Relaxed structures: Ba2GaAl

Biaxial strain was applied to Ba2GaAl in the (0001) plane. Positive strain is tensile. The atoms and the rest of the lattice relaxed, so that the only stress is the imposed one.

Ba2GaAl (R3m), relaxed in LDA (GPAW):
{"group": "R3m", "cell": {"a": 4.391, "c": 26.533}, "sites": [["Al", "3a", 0, 0, 0.2449], ["Ba", "3a", 0, 0, 0.0014], ["Ba", "3a", 0, 0, 0.8221], ["Ga", "3a", 0, 0, 0.5786]]}

Ba2GaAl (R3m), +1.5% biaxial strain in the (0001) plane, relaxed in r2SCAN (our DFT code):
{"group": "R3m", "cell": {"a": 4.564, "c": 27.763}, "sites": [["Al", "3a", 0, 0, 0.245], ["Ba", "3a", 0, 0, 0.8253], ["Ba", "3a", 0, 0, 0.9982], ["Ga", "3a", 0, 0, 0.5785]]}

Ba2GaAl (R3m), +1.5% biaxial strain in the (0001) plane, relaxed in PBEsol (our DFT code):
{"group": "R3m", "cell": {"a": 4.501, "c": 26.956}, "sites": [["Al", "3a", 0, 0, 0.2449], ["Ba", "3a", 0, 0, 0.824], ["Ba", "3a", 0, 0, 0.9994], ["Ga", "3a", 0, 0, 0.5787]]}

Ba2GaAl (R3m), +1.5% biaxial strain in the (0001) plane, relaxed in LDA (GPAW):
{"group": "R3m", "cell": {"a": 4.457, "c": 26.394}, "sites": [["Al", "3a", 0, 0, 0.7552], ["Ba", "3a", 0, 0, 0.1775], ["Ba", "3a", 0, 0, 0.9991], ["Ga", "3a", 0, 0, 0.4212]]}

Ba2GaAl (R3m), +1.5% biaxial strain in the (0001) plane, relaxed in HSE06 (our DFT code):
{"group": "R3m", "cell": {"a": 4.582, "c": 27.689}, "sites": [["Al", "3a", 0, 0, 0.245], ["Ba", "3a", 0, 0, 0.825], ["Ba", "3a", 0, 0, 0.9985], ["Ga", "3a", 0, 0, 0.5786]]}

Ba2GaAl (R3m), +3% biaxial strain in the (0001) plane, relaxed in r2SCAN (our DFT code):
{"group": "R3m", "cell": {"a": 4.631, "c": 27.696}, "sites": [["Al", "3a", 0, 0, 0.755], ["Ba", "3a", 0, 0, 0.0021], ["Ba", "3a", 0, 0, 0.1744], ["Ga", "3a", 0, 0, 0.4214]]}

Ba2GaAl (R3m), +3% biaxial strain in the (0001) plane, relaxed in PBEsol (our DFT code):
{"group": "R3m", "cell": {"a": 4.567, "c": 26.859}, "sites": [["Al", "3a", 0, 0, 0.2446], ["Ba", "3a", 0, 0, 0.8243], ["Ba", "3a", 0, 0, 0.999], ["Ga", "3a", 0, 0, 0.579]]}

Ba2GaAl (R3m), +3% biaxial strain in the (0001) plane, relaxed in LDA (GPAW):
{"group": "R3m", "cell": {"a": 4.523, "c": 26.241}, "sites": [["Al", "3a", 0, 0, 0.7555], ["Ba", "3a", 0, 0, 0.1772], ["Ba", "3a", 0, 0, 0.9995], ["Ga", "3a", 0, 0, 0.4208]]}

Ba2GaAl (R3m), +3% biaxial strain in the (0001) plane, relaxed in mBEEF (VASP):
{"group": "R3m", "cell": {"a": 4.64, "c": 27.654}, "sites": [["Al", "3a", 0, 0, 0.2433], ["Ba", "3a", 0, 0, 0.8255], ["Ba", "3a", 0, 0, 0.9971], ["Ga", "3a", 0, 0, 0.5811]]}

Ba2GaAl (R3m), +3% biaxial strain in the (0001) plane, relaxed in HSE06 (our DFT code):
{"group": "R3m", "cell": {"a": 4.65, "c": 27.604}, "sites": [["Al", "3a", 0, 0, 0.2449], ["Ba", "3a", 0, 0, 0.8252], ["Ba", "3a", 0, 0, 0.9982], ["Ga", "3a", 0, 0, 0.5787]]}

Ba2GaAl (R3m), +4.5% biaxial strain in the (0001) plane, relaxed in r2SCAN (our DFT code) (doubtful: two programs disagree under PBEsol):
{"group": "R3m", "cell": {"a": 4.699, "c": 27.615}, "sites": [["Al", "3a", 0, 0, 0.2448], ["Ba", "3a", 0, 0, 0.826], ["Ba", "3a", 0, 0, 0.9974], ["Ga", "3a", 0, 0, 0.5788]]}

Ba2GaAl (R3m), +4.5% biaxial strain in the (0001) plane, relaxed in PBEsol (our DFT code) (doubtful: two programs disagree under PBEsol):
{"group": "R3m", "cell": {"a": 4.634, "c": 26.666}, "sites": [["Al", "3a", 0, 0, 0.244], ["Ba", "3a", 0, 0, 0.8242], ["Ba", "3a", 0, 0, 0.9988], ["Ga", "3a", 0, 0, 0.58]]}

Ba2GaAl (R3m), +4.5% biaxial strain in the (0001) plane, relaxed in LDA (GPAW):
{"group": "R3m", "cell": {"a": 4.589, "c": 26.054}, "sites": [["Al", "3a", 0, 0, 0.7561], ["Ba", "3a", 0, 0, 0.177], ["Ba", "3a", 0, 0, 0], ["Ga", "3a", 0, 0, 0.4199]]}

Ba2GaAl (R3m), +4.5% biaxial strain in the (0001) plane, relaxed in mBEEF (VASP):
{"group": "R3m", "cell": {"a": 4.707, "c": 27.678}, "sites": [["Al", "3a", 0, 0, 0.7568], ["Ba", "3a", 0, 0, 0.0034], ["Ba", "3a", 0, 0, 0.1738], ["Ga", "3a", 0, 0, 0.419]]}

Ba2GaAl (R3m), +4.5% biaxial strain in the (0001) plane, relaxed in HSE06 (our DFT code):
{"group": "R3m", "cell": {"a": 4.717, "c": 27.511}, "sites": [["Al", "3a", 0, 0, 0.7554], ["Ba", "3a", 0, 0, 0.0022], ["Ba", "3a", 0, 0, 0.1745], ["Ga", "3a", 0, 0, 0.421]]}

Ba2GaAl (R3m), +4.5% biaxial strain in the (0001) plane, other dimensions held, relaxed in r2SCAN (our DFT code):
{"group": "R3m", "cell": {"a": 4.699, "c": 27.834}, "sites": [["Al", "3a", 0, 0, 0.2448], ["Ba", "3a", 0, 0, 0.8265], ["Ba", "3a", 0, 0, 0.9969], ["Ga", "3a", 0, 0, 0.5787]]}

Ba2GaAl (R3m), +4.5% biaxial strain in the (0001) plane, other dimensions held, relaxed in PBEsol (our DFT code):
{"group": "R3m", "cell": {"a": 4.634, "c": 27.052}, "sites": [["Al", "3a", 0, 0, 0.2443], ["Ba", "3a", 0, 0, 0.8254], ["Ba", "3a", 0, 0, 0.9978], ["Ga", "3a", 0, 0, 0.5795]]}

Ba2GaAl (R3m), +4.5% biaxial strain in the (0001) plane, other dimensions held, relaxed in LDA (GPAW):
{"group": "R3m", "cell": {"a": 4.589, "c": 26.537}, "sites": [["Al", "3a", 0, 0, 0.7558], ["Ba", "3a", 0, 0, 0.0011], ["Ba", "3a", 0, 0, 0.1757], ["Ga", "3a", 0, 0, 0.4204]]}

Ba2GaAl (R3m), +4.5% biaxial strain in the (0001) plane, other dimensions held, relaxed in mBEEF (VASP):
{"group": "R3m", "cell": {"a": 4.707, "c": 27.962}, "sites": [["Al", "3a", 0, 0, 0.7572], ["Ba", "3a", 0, 0, 0.0042], ["Ba", "3a", 0, 0, 0.1732], ["Ga", "3a", 0, 0, 0.4183]]}

Ba2GaAl (R3m), +4.5% biaxial strain in the (0001) plane, other dimensions held, relaxed in HSE06 (our DFT code):
{"group": "R3m", "cell": {"a": 4.717, "c": 27.761}, "sites": [["Al", "3a", 0, 0, 0.7553], ["Ba", "3a", 0, 0, 0.0027], ["Ba", "3a", 0, 0, 0.1739], ["Ga", "3a", 0, 0, 0.4211]]}
